Relaxed structures: BeFeNiSi

Films of BeFeNiSi with (110) faces were cut to different thicknesses. Each has the bulk's composition, and bare surfaces. The in-plane lattice was held at the bulk's, and all atoms relaxed.

The (110) surface of BeFeNiSi (F-43m), 3.8 Å film, relaxed in PBEsol (VASP) (doubtful):
8
Lattice="5.3481 0 0 0 3.7817 0 0 0 14.8908" pbc="T T F"
Si 2.625 1.891 6.421
Ni 4.02 0 6.509
Be 0.041 1.891 6.514
Fe 1.337 0 6.609
Fe 4.011 1.891 8.282
Be 2.715 0 8.377
Ni 1.346 1.891 8.382
Si 5.299 0 8.469

The (110) surface of BeFeNiSi (F-43m), 5.7 Å film, relaxed in PBEsol (VASP) (doubtful):
12
Lattice="5.3481 0 0 0 3.7817 0 0 0 16.7817" pbc="T T F"
Si 2.671 1.891 6.427
Fe 1.354 0 6.549
Be 5.338 1.891 6.518
Ni 4.008 0 6.57
Si 0.011 0 8.391
Be 2.646 0 8.391
Ni 1.363 1.891 8.391
Fe 3.999 1.891 8.391
Fe 1.354 0 10.232
Ni 4.008 0 10.212
Be 5.338 1.891 10.263
Si 2.671 1.891 10.355

The (110) surface of BeFeNiSi (F-43m), 7.6 Å film, relaxed in PBEsol (VASP) (doubtful):
16
Lattice="5.3481 0 0 0 3.7817 0 0 0 18.6725" pbc="T T F"
Si 2.653 1.891 6.416
Be 0.013 1.891 6.485
Fe 1.357 0 6.568
Ni 4.003 0 6.565
Si 0.009 0 8.38
Be 2.657 0 8.397
Ni 1.351 1.891 8.419
Fe 4.002 1.891 8.386
Fe 1.328 0 10.286
Ni 4.025 0 10.254
Si 2.683 1.891 10.293
Be 5.331 1.891 10.275
Ni 1.329 1.891 12.107
Fe 4.031 1.891 12.105
Be 2.687 0 12.187
Si 5.327 0 12.256

The (110) surface of BeFeNiSi (F-43m), 9.5 Å film, relaxed in PBEsol (VASP) (doubtful):
20
Lattice="5.3481 0 0 0 3.7817 0 0 0 20.5633" pbc="T T F"
Si 2.653 1.891 6.412
Be 0.012 1.891 6.471
Fe 1.357 0 6.573
Ni 4.001 0 6.564
Be 2.666 0 8.385
Si 5.347 0 8.374
Ni 1.346 1.891 8.418
Fe 4.005 1.891 8.4
Fe 1.335 0 10.282
Ni 4.019 0 10.282
Si 2.684 1.891 10.282
Be 5.343 1.891 10.282
Ni 1.346 1.891 12.145
Be 2.666 0 12.178
Si 5.347 0 12.189
Fe 4.005 1.891 12.163
Fe 1.357 0 13.99
Ni 4.001 0 13.999
Be 0.012 1.891 14.092
Si 2.653 1.891 14.152
